Relaxed structures: PtZnC4N4

In PtZnC4N4, one C atom in 16 was replaced by P or Ge. All runs used one cell of 40 atoms, in which the atoms and the lattice relaxed.

PtZnC4N4 (P42/mcm), relaxed in r2SCAN (VASP):
{"group": "P4_2/mcm", "cell": {"a": 5.353, "c": 13.457}, "sites": [["C", "8o", 0.3156, 0.3156, 0.1031], ["N", "8o", 0.2055, 0.2055, 0.1632], ["Pt", "2c", 0.5, 0.5, 0], ["Zn", "2b", 0, 0, 0.25]]}

PtZnC4N4 (P42/mcm), relaxed in PBEsol (VASP):
{"group": "P4_2/mcm", "cell": {"a": 5.392, "c": 13.276}, "sites": [["C", "8o", 0.3162, 0.3162, 0.1033], ["N", "8o", 0.2039, 0.2039, 0.1629], ["Pt", "2c", 0.5, 0.5, 0], ["Zn", "2b", 0, 0, 0.25]]}

P substituting for C in PtZnC4N4 (P42/mcm), 1 in 16, spin-polarized, relaxed in r2SCAN (VASP):
40
Lattice="-5.3497 5.3497 0 -5.405 -5.405 0.0715 5.2915 -0.0582 13.5438" pbc="T T T"
Pt -2.693 2.657 0.025
C -1.615 -1.615 1.293
P -3.681 -3.681 1.404
C -3.676 1.673 1.421
C -7.097 -1.747 1.463
N -6.491 -1.142 2.247
N -1.1 -1.1 2.198
N -4.271 1.079 2.222
N -4.38 -4.38 2.518
Zn -5.375 -0.025 3.382
Zn -0.095 -0.095 3.537
N -4.285 -1.14 4.55
N -6.489 1.064 4.55
N -1.252 0.938 4.718
N -4.411 4.097 4.718
C -1.74 -3.712 5.362
C -3.712 -1.74 5.362
C -1.834 1.539 5.523
C -3.81 3.516 5.523
Pt -2.735 -2.735 6.752
Pt -2.808 2.541 6.91
C -1.747 -3.721 8.142
C -3.721 -1.747 8.142
C -1.806 1.569 8.297
C -3.781 3.543 8.297
N -1.15 -4.3 8.951
N -4.3 -1.15 8.951
N 0.985 -1.211 9.105
N -1.211 0.985 9.105
Zn -5.349 0.001 10.12
Zn -0.124 -0.124 10.278
N -4.19 1.16 11.177
N -1 4.35 11.298
N -1.233 -1.233 11.436
N 0.985 0.985 11.429
C -3.582 1.768 11.959
C -1.614 3.736 12.072
C -1.824 -1.824 12.242
C 1.594 1.594 12.207
Pt -2.618 2.732 13.386

P substituting for C in PtZnC4N4 (P42/mcm), 1 in 16, spin-polarized, relaxed in PBEsol (VASP):
40
Lattice="-5.389 5.389 0 -5.4525 -5.4525 0.059 5.3485 -0.0405 13.3565" pbc="T T T"
Pt -2.716 2.673 0.024
C -1.63 -1.63 1.266
P -3.7 -3.7 1.388
C -7.16 -1.771 1.428
C -3.704 1.685 1.403
N -6.537 -1.148 2.193
N -1.098 -1.098 2.159
N -4.316 1.073 2.185
N -4.433 -4.433 2.469
Zn -5.425 -0.036 3.324
Zn -0.099 -0.099 3.491
N -4.336 -1.151 4.477
N -6.54 1.053 4.477
N -1.249 0.941 4.656
N -4.448 4.14 4.656
C -1.76 -3.74 5.275
C -3.74 -1.76 5.275
C -1.843 1.562 5.445
C -3.827 3.546 5.445
Pt -2.749 -2.749 6.648
Pt -2.814 2.575 6.815
C -1.748 -3.729 8.02
C -3.729 -1.748 8.02
C -1.805 1.601 8.185
C -3.788 3.584 8.185
N -1.129 -4.319 8.814
N -4.319 -1.129 8.814
N 1 -1.196 8.978
N -1.196 1 8.978
Zn -5.376 0.013 9.971
Zn -0.111 -0.111 10.137
N -4.226 1.163 11.033
N -0.993 4.396 11.124
N -1.224 -1.224 11.272
N 0.996 0.996 11.279
C -3.599 1.79 11.793
C -1.62 3.769 11.887
C 1.621 1.621 12.038
C -1.834 -1.834 12.059
Pt -2.622 2.767 13.195

Ge substituting for C in PtZnC4N4 (P42/mcm), 1 in 16, relaxed in r2SCAN (VASP):
40
Lattice="-5.364 5.364 0 -5.4102 -5.4102 0.1403 5.2158 -0.1482 13.5529" pbc="T T T"
Pt -2.694 2.67 0.025
C -1.616 -1.616 1.309
Ge -3.715 -3.715 1.483
C -7.074 -1.71 1.489
C -3.657 1.707 1.453
N -6.444 -1.08 2.234
N -1.115 -1.115 2.23
N -4.245 1.119 2.263
N -4.313 -4.313 2.873
Zn -5.352 0.012 3.431
Zn -0.103 -0.103 3.592
N -4.287 -1.123 4.587
N -6.487 1.077 4.587
N -1.348 0.848 4.779
N -4.516 4.016 4.779
C -1.752 -3.728 5.386
C -3.728 -1.752 5.386
C -1.929 1.454 5.58
C -3.91 3.435 5.58
Pt -2.776 -2.776 6.772
Pt -2.903 2.461 6.967
C -1.807 -3.781 8.158
C -3.781 -1.807 8.158
C -1.9 1.487 8.35
C -3.877 3.464 8.35
N -1.215 -4.368 8.967
N -4.368 -1.215 8.967
N 0.897 -1.308 9.157
N -1.308 0.897 9.157
Zn -5.412 -0.048 10.112
Zn -0.229 -0.229 10.314
N -4.262 1.102 11.189
N -1.047 4.317 11.251
N -1.337 -1.337 11.481
N 0.873 0.873 11.49
C -3.652 1.712 11.967
C -1.652 3.712 12.035
C -1.926 -1.926 12.292
C 1.493 1.493 12.25
Pt -2.674 2.69 13.367

Ge substituting for C in PtZnC4N4 (P42/mcm), 1 in 16, relaxed in PBEsol (VASP):
40
Lattice="-5.3976 5.3976 0 -5.4518 -5.4518 0.1089 5.2893 -0.1083 13.3945" pbc="T T T"
Pt -2.712 2.685 0.025
C -1.635 -1.635 1.281
Ge -3.739 -3.739 1.445
C -3.689 1.709 1.423
C -7.138 -1.741 1.452
N -6.499 -1.101 2.19
N -1.123 -1.123 2.197
N -4.297 1.101 2.212
N -4.374 -4.374 2.802
Zn -5.403 -0.006 3.367
Zn -0.116 -0.116 3.551
N -4.337 -1.14 4.511
N -6.538 1.06 4.511
N -1.348 0.848 4.723
N -4.55 4.049 4.723
C -1.772 -3.754 5.299
C -3.754 -1.772 5.299
C -1.932 1.48 5.51
C -3.917 3.466 5.51
Pt -2.78 -2.78 6.67
Pt -2.892 2.505 6.881
C -1.787 -3.768 8.04
C -3.768 -1.787 8.04
C -1.874 1.539 8.248
C -3.859 3.523 8.248
N -1.167 -4.357 8.834
N -4.357 -1.167 8.834
N 0.938 -1.264 9.042
N -1.264 0.938 9.042
Zn -5.405 -0.008 9.971
Zn -0.182 -0.182 10.188
N -4.262 1.136 11.048
N -1.008 4.389 11.109
N -1.291 -1.291 11.341
N 0.921 0.921 11.346
C -3.636 1.761 11.809
C -1.63 3.768 11.876
C -1.899 -1.899 12.13
C 1.553 1.553 12.096
Pt -2.651 2.746 13.19
